Crystal record: Ti4CoCu3 (Pmm2)

This crystal was built from Zr4CoNi3 (Pmm2) by replacing Zr by Sc, then replacing Ni by Cu, then replacing Sc by Ti.

r2SCAN: meta-GGA DFT (VASP), gave the structure
PBEsol: plane-wave DFT (VASP), relaxed for itself
PET-OMat-S: machine-learned potential, relaxed for itself

Computing times, on virtual CPUs of a shared Intel Xeon server
Method | k-points | One run
r2SCAN (VASP) | 12×9×4 | 30 min on 16 CPUs
PBEsol (VASP) | 12×9×4 | 4 min on 12 CPUs
PET-OMat-S | n/a | under 1 s on 1 CPU
One run is the wall time to compute the 8-atom cell from scratch, at fixed geometry with those k-points, plus any analysis of its bands, orbitals and charges, which differs between methods.

A machine-learned potential finds that this structure, once disturbed, distorts and gains at least 27 meV per atom. Under r2SCAN, the cell relaxed in another spin state than its last run found. The relaxed state has a net moment of 1.9 μB per cell, against 1.9, and lies 0.005 eV per cell higher. The last r2SCAN run on this cell left a stress of 0.8 GPa, so it isn't at rest in the electronic state that this run found. r2SCAN tends to overstate a metal's moments. The density of states is a broadened average over interpolated bands, and can be 20% or more from the value at the Fermi level itself. The spins were started parallel, and another order may lie lower.

The crystal is orthorhombic (Pmm2). Its primitive cell in POSCAR format:
Ti4CoCu3
1.0
2.8395 0 0
0 4.121 0
0 0 9.6586
Co Cu Ti
1 3 4
Direct
0 0 0.7311
0 0.5 0.5672
0.5 0 0.2175
0.5 0.5 0.065
0 0 0.9803
0 0.5 0.2997
0.5 0 0.5057
0.5 0.5 0.7879

Property | r2SCAN | PBEsol | PET-OMat-S
Formation energy (eV/atom) | −0.101 | −0.124 | −0.126
Spin moment per atom (μB) | 0.24 | 0.04 | n/a
Volume per atom (Å³) | 14.13 | 13.70 | 14.20
Density of states at E_F (states/eV per atom) | 0.77 | 1.07 | n/a

It has no band gap in r2SCAN, and the states at the Fermi level are mainly Ti d.

At 0 K, PET-OMat-S finds it unstable, with imaginary vibration at the zone centre (down to 31i cm⁻¹).